YCoGa9 (P63/mmc)

The starting structure is that of CaNiAl9 (P63/mmc), with Ni replaced by Co, Ca replaced by Y, and Al replaced by Ga.

Method
VASP relaxed the atoms and the lattice in PBE, with PBE PAW potentials (Co, Ga_d, Y_sv), a 520 eV cutoff, Gaussian smearing of 0.1 eV and 4×4×4 k-points along the computed cell's own vectors. The spins are collinear and spin–orbit coupling is left out, so no moment has an orbital part. An atom's moment is the part within a sphere round it, so the atoms' moments needn't add up to the cell's.

Computing times, on virtual CPUs of a shared Intel Xeon server
Method | k-points | Work | Runs | Total CPU time
PBE (VASP) | 4×4×4 | 1 cell of 22 atoms, relaxed | 4 | 4.2 h
A total includes any relaxation, mostly from another method's geometry, and further runs for band edges, spin states, other properties or references, whose cells and meshes can differ.

A machine-learned potential finds that the relaxed structure, once disturbed, distorts and gains about 14 meV per atom or more. The PBE formation energy is against the pure elements, each relaxed by the same method, and has no fitted corrections. In a test on known compounds, such values lay typically 0.05 eV per atom from measured enthalpies, and over 0.18 in one case of ten. It doesn't show whether the crystal is stable against other compounds.

Results
Property | Method and value
Net spin moment of the 22-atom cell | PBE gives 0.00 μB
Formation energy | PBE gives −0.210 eV/atom
Volume | PBE gives 17.85 Å³ per atom

In PBE the state given has no atom with a moment of 0.1 μB or more, and no gap or one of under 0.1 eV. Its spins started with sizes of 2.5 μB on Co. The crystal was first relaxed from a start with parallel spins, and one other pattern of signs was then tried at that geometry. That ended with much the same moments as the first. An order that wasn't tried may lie lower. The relaxation kept the symmetry of the atoms and their starting spins. Any distortions of under 0.02 Å were then averaged out.

Structure
The crystal is hexagonal, P63/mmc (No. 194), with a = 7.629 Å, c = 7.793 Å. These and the sites are of the conventional cell, and the computed one has 22 atoms.

Element | Site | Position | Spin moment in PBE (μB)
Co | 2d | 2/3, 1/3, 1/4 | 0.00
Ga | 6h | 0.0421, 0.5210, 1/4 | 0.00
Ga | 12k | 0.4111, 0.2055, 0.0121 | 0.00
Y | 2b | 0, 0, 1/4 | 0.00